Mg3Pd3Ga2 (Cmcm)

The starting structure is a calculated one from the Alexandria database (agm003327965).

Method
r2SCAN: meta-GGA DFT (our DFT code), gave the structure
HSE06: hybrid DFT (our DFT code), at the r2SCAN geometry
PBEsol: plane-wave DFT (our DFT code), relaxed for itself

Computing times, on virtual CPUs of a shared AMD EPYC server
Method | k-points | One run
r2SCAN (our DFT code) | 9×9×3 | 83 s on 2 CPUs
r2SCAN (VASP) | 9×9×3 | not given
PBEsol (our DFT code) | 9×9×3 | 82 s on 1 CPU
r2SCAN (our DFT code, second run) | 9×9×3 | 57 s on 2 CPUs
r2SCAN-L (VASP) | 9×9×3 | not given
HSE06 (our DFT code) | 9×9×3 | 60 s on 16 CPUs
HSE03 (our DFT code) | 9×9×3 | 56 s on 16 CPUs
One run is the wall time to compute the 16-atom cell from scratch, at fixed geometry with those k-points, plus any analysis of its bands, orbitals and charges, which differs between methods.

HSE06 tends to make a metal's bands too wide and its moments too large, so a GGA is often nearer to measurement. The density of states is a broadened average over interpolated bands, and can be 20% or more from the value at the Fermi level itself.

Structure
The crystal is orthorhombic (Cmcm). Its primitive cell in extended XYZ format, in Å:
16
Lattice="2.092 -4.9676 0 2.092 4.9676 0 0 0 13.1078" pbc="T T T"
Mg 2.092 -3.154 3.277
Mg 2.092 3.154 9.831
Mg 2.092 -0.589 1.452
Mg 2.092 0.589 11.656
Mg 2.092 0.589 8.006
Mg 2.092 -0.589 5.102
Ga 2.092 -2.378 7.858
Ga 2.092 2.378 5.249
Ga 2.092 2.378 1.304
Ga 2.092 -2.378 11.803
Pd 2.092 3.95 3.277
Pd 2.092 -3.95 9.831
Pd 2.092 -3.858 0.76
Pd 2.092 3.858 12.348
Pd 2.092 3.858 7.314
Pd 2.092 -3.858 5.794

Properties
Property | Method and value
Formation energy (eV/atom) | r2SCAN gives −0.580, PBEsol gives −0.573
Volume per atom (Å³) | r2SCAN gives 17.03, PBEsol gives 16.83
Bulk modulus (GPa) | PBEsol gives 89
Density of states within 0.4 eV of E_F (states/eV per atom) | r2SCAN gives 0.33, HSE06 gives 0.29, PBEsol gives 0.35
Shear modulus (GPa) | PBEsol gives 22
Debye temperature from elasticity (K) | PBEsol gives 241

It has no band gap in r2SCAN. It has none in HSE06 or HSE03 either.

Stability
At 0 K, PBEsol finds no imaginary vibration at the zone centre.